Relaxed structures: ZrPtIn

In ZrPtIn, one Pt atom in 8 was replaced by Co or Ni. All runs used one cell of 24 atoms, in which the atoms and the lattice relaxed.

ZrPtIn (F-43m), relaxed in PBEsol (our DFT code):
{"group": "F-43m", "cell": {"a": 6.365}, "sites": [["In", "4b", 0, 0, 0.5], ["Pt", "4d", 0.25, 0.25, 0.75], ["Zr", "4a", 0, 0, 0]]}

ZrPtIn (F-43m), relaxed in BEEF-vdW (VASP):
{"group": "F-43m", "cell": {"a": 6.477}, "sites": [["In", "4b", 0, 0, 0.5], ["Pt", "4d", 0.25, 0.25, 0.75], ["Zr", "4a", 0, 0, 0]]}

ZrPtIn (F-43m), relaxed in HSE06 (our DFT code):
{"group": "F-43m", "cell": {"a": 6.402}, "sites": [["In", "4b", 0, 0, 0.5], ["Pt", "4d", 0.25, 0.25, 0.75], ["Zr", "4a", 0, 0, 0]]}

Co substituting for Pt in ZrPtIn (F-43m), 1 in 8, relaxed in r2SCAN (our DFT code):
{"group": "F-43m", "cell": {"a": 12.76}, "sites": [["Co", "4d", 0.25, 0.25, 0.75], ["In", "16e", 0.1246, 0.1246, 0.3754], ["In", "16e", 0.1294, 0.1294, 0.8706], ["Pt", "4c", 0.25, 0.25, 0.25], ["Pt", "24f", 0, 0, 0.2498], ["Zr", "16e", 0.1241, 0.1241, 0.1241], ["Zr", "16e", 0.1317, 0.1317, 0.6317]]}

Co substituting for Pt in ZrPtIn (F-43m), 1 in 8, relaxed in PBEsol (our DFT code):
{"group": "F-43m", "cell": {"a": 12.668}, "sites": [["Co", "4d", 0.25, 0.25, 0.75], ["In", "16e", 0.1244, 0.1244, 0.3756], ["In", "16e", 0.1292, 0.1292, 0.8708], ["Pt", "4c", 0.25, 0.25, 0.25], ["Pt", "24f", 0, 0, 0.2498], ["Zr", "16e", 0.124, 0.124, 0.124], ["Zr", "16e", 0.1311, 0.1311, 0.6311]]}

Co substituting for Pt in ZrPtIn (F-43m), 1 in 8, relaxed in BEEF-vdW (VASP):
{"group": "F-43m", "cell": {"a": 12.892}, "sites": [["Co", "4d", 0.25, 0.25, 0.75], ["In", "16e", 0.1245, 0.1245, 0.3755], ["In", "16e", 0.1295, 0.1295, 0.8705], ["Pt", "4c", 0.25, 0.25, 0.25], ["Pt", "24f", 0, 0, 0.2495], ["Zr", "16e", 0.1242, 0.1242, 0.1242], ["Zr", "16e", 0.1312, 0.1312, 0.6312]]}

Co substituting for Pt in ZrPtIn (F-43m), 1 in 8, relaxed in HSE06 (our DFT code):
{"group": "F-43m", "cell": {"a": 12.742}, "sites": [["Co", "4d", 0.25, 0.25, 0.75], ["In", "16e", 0.1253, 0.1253, 0.3747], ["In", "16e", 0.1291, 0.1291, 0.8709], ["Pt", "4c", 0.25, 0.25, 0.25], ["Pt", "24f", 0, 0, 0.2502], ["Zr", "16e", 0.1248, 0.1248, 0.1248], ["Zr", "16e", 0.1335, 0.1335, 0.6335]]}

Ni substituting for Pt in ZrPtIn (F-43m), 1 in 8, relaxed in r2SCAN (our DFT code):
{"group": "F-43m", "cell": {"a": 12.759}, "sites": [["In", "16e", 0.1245, 0.1245, 0.3755], ["In", "16e", 0.1294, 0.1294, 0.8706], ["Ni", "4d", 0.25, 0.25, 0.75], ["Pt", "4c", 0.25, 0.25, 0.25], ["Pt", "24f", 0, 0, 0.2497], ["Zr", "16e", 0.1234, 0.1234, 0.1234], ["Zr", "16e", 0.1299, 0.1299, 0.6299]]}

Ni substituting for Pt in ZrPtIn (F-43m), 1 in 8, relaxed in PBEsol (our DFT code):
{"group": "F-43m", "cell": {"a": 12.67}, "sites": [["In", "16e", 0.1243, 0.1243, 0.3757], ["In", "16e", 0.1294, 0.1294, 0.8706], ["Ni", "4d", 0.25, 0.25, 0.75], ["Pt", "4c", 0.25, 0.25, 0.25], ["Pt", "24f", 0, 0, 0.2496], ["Zr", "16e", 0.1236, 0.1236, 0.1236], ["Zr", "16e", 0.1295, 0.1295, 0.6295]]}

Ni substituting for Pt in ZrPtIn (F-43m), 1 in 8, relaxed in BEEF-vdW (VASP):
{"group": "F-43m", "cell": {"a": 12.893}, "sites": [["In", "16e", 0.1245, 0.1245, 0.3755], ["In", "16e", 0.1297, 0.1297, 0.8703], ["Ni", "4d", 0.25, 0.25, 0.75], ["Pt", "4c", 0.25, 0.25, 0.25], ["Pt", "24f", 0, 0, 0.2494], ["Zr", "16e", 0.1235, 0.1235, 0.1235], ["Zr", "16e", 0.1291, 0.1291, 0.6291]]}

Ni substituting for Pt in ZrPtIn (F-43m), 1 in 8, relaxed in HSE06 (our DFT code):
{"group": "F-43m", "cell": {"a": 12.741}, "sites": [["In", "16e", 0.1248, 0.1248, 0.3752], ["In", "16e", 0.1295, 0.1295, 0.8704], ["Ni", "4d", 0.25, 0.25, 0.75], ["Pt", "4c", 0.25, 0.25, 0.25], ["Pt", "24f", 0, 0, 0.25], ["Zr", "16e", 0.1223, 0.1223, 0.1223], ["Zr", "16e", 0.1308, 0.1308, 0.6308]]}
